Computed properties of BaAuAl2Ge (I4mm)

The starting structure is a calculated one from the Open Quantum Materials Database.

We optimised the atoms and lattice with plane-wave r2SCAN in our DFT code, keeping the symmetry. For comparison we relaxed it with the hybrid HSE06 (our DFT code).

Computing times, on virtual CPUs of a shared AMD EPYC server
Method | k-points | One run
r2SCAN (our DFT code) | 9×9×9 | 51 s on 1 CPU
r2SCAN+D3(BJ) (VASP) | 9×9×9 | not given
OFR2 (VASP) | 9×9×9 | not given
HSE06 (our DFT code) | 7×7×7 | 53 s on 4 CPUs
One run is the wall time to compute the 5-atom cell from scratch, at fixed geometry with those k-points, plus any analysis of its bands, orbitals and charges, which differs between methods.

The plasma energy is the unscreened one, from the bands' slopes on the Fermi surface, which was sampled on a fine grid of its own, and not on the k-mesh. It is not the plasmon's energy, which is shifted by transitions between bands. Among metals that have been measured, Drude fits to optical data mostly come within 10% of such values for simple and noble metals. They are up to about 40% lower for transition metals and their compounds, and lower still for strongly correlated ones. The mean over directions is a root mean square, and can be far from the value in any one direction: here the values in the basal plane and along c differ by a factor of up to 2.3. Spin-orbit coupling can matter with Au: in tests on metals with 5d elements, it lowered the plasma energy by 5% typically and 17% at most. The resistivity is only the part that phonons cause in a perfect, ordered crystal, by the Boltzmann equation with harmonic phonons and no thermal expansion. In tests, half of 74 compounds measured 1.1 to 2 times r2SCAN's value, or 1.2 to 2.1 times PBEsol's, in part from their defects. A quarter measured more, carbides often several times as much, and a few about a third less than was computed. Spin-orbit coupling is left out, and can matter with Au: in tests with Ta, W, Re, Ir and Pt, leaving it out put the resistivity 4 to 36% low. The mean over directions is the inverse of the mean conductivity, and is near a polycrystal's value. HSE06 tends to make a metal's bands too wide and its moments too large, so a GGA is often nearer to measurement.

The crystal is tetragonal (I4mm). Its primitive cell in POSCAR format:
BaAuAl2Ge
1.0
0 -4.4433 0
-4.4433 0 0
2.2217 -2.2217 -5.6884
Al Ge Ba Au
2 1 1 1
Direct
0.7459 0.7541 0.5083
0.2459 0.2541 0.5083
0.6049 0.3951 0.7902
0.9996 0.0004 0.0009
0.3581 0.6419 0.2838

Method | Formation energy (eV/atom) | Volume per atom (Å³) | Resistivity from phonons at 300 K (mean over directions), in μΩ cm | Drude plasma energy (mean over directions), in eV
r2SCAN | −0.611 | 22.46 | 26.8 | 3.86
HSE06 | −0.584 | 22.33 | n/a | n/a

It has no band gap in r2SCAN. It has none in HSE06 either.

At 0 K, r2SCAN finds no imaginary vibration in a supercell of 135 atoms.